Computed properties of YAlI (P-3m1)

YAlI was derived from YGaI (P-3m1) by replacing Ga by Al.

r2SCAN+D3(BJ): meta-GGA DFT (VASP), gave the structure
HSE06+D3(BJ): hybrid DFT (VASP), at the r2SCAN+D3(BJ) geometry
RPA@r2SCAN: random-phase approximation (VASP), at the r2SCAN+D3(BJ) geometry
vdW-DF2: plane-wave DFT (VASP), relaxed for itself

Computing times, on virtual CPUs of a shared Intel Xeon server
Method | k-points | One run
r2SCAN+D3(BJ) (VASP) | 10×10×3 | 3.2 min on 1 CPU
vdW-DF2 (VASP) | 10×10×3 | 2.7 min on 1 CPU
HSE06+D3(BJ) (VASP) | 10×10×4 | 14 min on 16 CPUs
RPA@r2SCAN (VASP) | n/a | 4.7 h on 16 CPUs
One run is the wall time to compute the 6-atom cell from scratch, at fixed geometry with those k-points, plus any analysis of its bands, orbitals and charges, which differs between methods. HSE06+D3(BJ) (VASP) takes its exact exchange from every second k-point along each axis. The RPA's time for a cell covers about twenty starts of its program, on the primitive cell and several k-meshes, which count as one run.

The formation energy's elemental references include the I2 molecule. The RPA's numerical error is about 5 meV per atom in a crystal with a clear gap and 15 in one without, or at times three times that, so it doesn't resolve smaller differences. HSE06+D3(BJ) tends to make a metal's bands too wide and its moments too large, so a GGA is often nearer to measurement. vdW-DF2 is the second nonlocal van der Waals functional, made for molecules. The density of states is a broadened average over interpolated bands, and can be 20% or more from the value at the Fermi level itself.

data_YAlI
_symmetry_space_group_name_H-M 'P-3m1'
_symmetry_Int_Tables_number 164
_cell_length_a 4.25
_cell_length_b 4.25
_cell_length_c 11.436
_cell_angle_alpha 90
_cell_angle_beta 90
_cell_angle_gamma 120
loop_
_atom_site_label
_atom_site_fract_x
_atom_site_fract_y
_atom_site_fract_z
Al1 0.3333 0.6667 0.0183
Y1 0 0 0.1786
I1 0.6667 0.3333 0.3499

Property | r2SCAN+D3(BJ) | HSE06+D3(BJ) | RPA@r2SCAN | vdW-DF2
Formation energy (eV/atom) | −1.174 | n/a | −1.118 | −1.106
Volume per atom (Å³) | 29.82 | n/a | n/a | 31.98
Density of states at E_F (states/eV per atom) | 0.34 | 0.26 | n/a | 0.36

It has no band gap in r2SCAN+D3(BJ), and the states at the Fermi level are mainly Y d. It has none in HSE06+D3(BJ) either.